Crystal record: Au2BiGaS4 (I-4)

Au2BiGaS4 was derived from Au2BiInS4 (I-4; itself made from CuZn2InS4 by substitution) by replacing In by Ga.

We optimised the atoms and lattice with plane-wave PBEsol in our DFT code, keeping the symmetry. We then ran the hybrid HSE06@PBE (GPAW) on the result. For comparison we relaxed it with the machine-learned potential PET-OMat-S.

Computing times, on virtual CPUs of a shared Intel Xeon (Granite Rapids) server
Method | k-points | One run
PBEsol (our DFT code) | 6×6×6 | not given
r2SCAN+D3(BJ) (GPAW) | 6×6×6 | 10 min on 4 CPUs
HSE06@PBE (GPAW) | 3×3×3 | 3.2 min on 2 CPUs
PET-OMat-S | n/a | under 1 s on 1 CPU
One run is the wall time to compute the 8-atom cell from scratch, at fixed geometry with those k-points, plus any analysis of its bands, orbitals and charges, which differs between methods.

A machine-learned potential finds that this structure, once disturbed, distorts and gains at least 88 meV per atom. Spin-orbit coupling is left out of the properties listed below, though the crystal holds Bi. The formation energy's elemental references include the S8 molecule. In PBEsol, the valence edge lies off the points of symmetry and was only roughly located, which at times puts the hole mass 10% or more off.

{"space_group": "I-4 (No. 82)", "abc_angstrom": [5.662, 5.662, 11.722], "angles": [90, 90, 90], "sites": [["S", "8g", 0.2827, 0.2444, 0.1102], ["Ga", "2b", 0, 0, 0.5], ["Au", "2a", 0, 0, 0], ["Au", "2d", 0.5, 0, 0.25], ["Bi", "2c", 0, 0.5, 0.25]]}

Ga has 4 S at 2.30 Å; Bi has 4 S at 2.71 Å; Au has 4 S at 2.47 to 2.48 Å.

Property | Method and value
Band gap (eV) | PBEsol gives 0.90, HSE06@PBE gives 1.66
Formation energy (eV/atom) | PBEsol gives −0.196, PET-OMat-S gives −0.191
Volume per atom (Å³) | PBEsol gives 23.49, PET-OMat-S gives 24.76
Harmonic-mean electron mass (m_e) | PBEsol gives 0.327
Harmonic-mean hole mass (m_e) | PBEsol gives 0.70

In PBEsol the gap is indirect; the valence edge is mainly S p and Au d.

At 0 K, PET-OMat-S finds it unstable, with imaginary vibration at the zone centre (down to 41i cm⁻¹).